Computed properties of Ta4SiN (P-3)

This crystal was derived from Ta4CN (P312; itself made from Nb2N by substitution) by rearranging the C and N atoms into a pattern of space group P-3, then replacing C by Si.

PBEsol: plane-wave DFT (Quantum ESPRESSO), gave the structure

Computing times, on virtual CPUs of a shared server
Method | k-points | One run
PBEsol (Quantum ESPRESSO) | 7×7×3 | 2.7 min on 16 CPUs
One run is the wall time to compute the 18-atom cell from scratch, at fixed geometry with those k-points, plus any analysis of its bands, orbitals and charges, which differs between methods.

The density of states is a broadened average over interpolated bands, and can be 20% or more from the value at the Fermi level itself.

The crystal is trigonal, P-3 (No. 147), with a = 5.729 Å, c = 9.849 Å. Its sites are Si 2d (1/3, 2/3, 0.225), 1b (0, 0, 1/2); N 1a (0, 0, 0), 2d (2/3, 1/3, 0.243); Ta 6g (0.3471, 0.2930, 0.116), 6g (0.3782, 0.0261, 0.375).

Formation energy (eV/atom): PBEsol gives −0.315
Volume per atom (Å³): PBEsol gives 15.55
Density of states within 0.4 eV of E_F (states/eV per atom): PBEsol gives 0.46

It has no band gap in PBEsol, and the states at the Fermi level are mainly Ta d. The machine-learned potential PET-OMAD-S has no result, as it relaxes the crystal to another structure.